Relaxed structures: ZnSnO3

In ZnSnO3, every O atom was replaced by S or Se. Each began in the structure of ZnSnO3, and the atoms and the lattice relaxed within its symmetry.

ZnSnS3 (R-3), relaxed in r2SCAN (our DFT code):
{"group": "R-3", "cell": {"a": 6.381, "c": 18.805}, "sites": [["S", "18f", 0.0049, 0.6471, 0.9186], ["Sn", "6c", 0, 0, 0.3354], ["Zn", "6c", 0, 0, 0.0811]]}

ZnSnS3 (R-3), relaxed in LDA (VASP):
{"group": "R-3", "cell": {"a": 6.308, "c": 17.656}, "sites": [["S", "18f", 0.01, 0.6495, 0.9132], ["Sn", "6c", 0, 0, 0.3377], ["Zn", "6c", 0, 0, 0.0856]]}

ZnSnSe3 (R-3), relaxed in LDA (VASP):
{"group": "R-3", "cell": {"a": 6.617, "c": 18.542}, "sites": [["Se", "18f", 0.0094, 0.3609, 0.9113], ["Sn", "6c", 0, 0, 0.337], ["Zn", "6c", 0, 0, 0.0798]]}
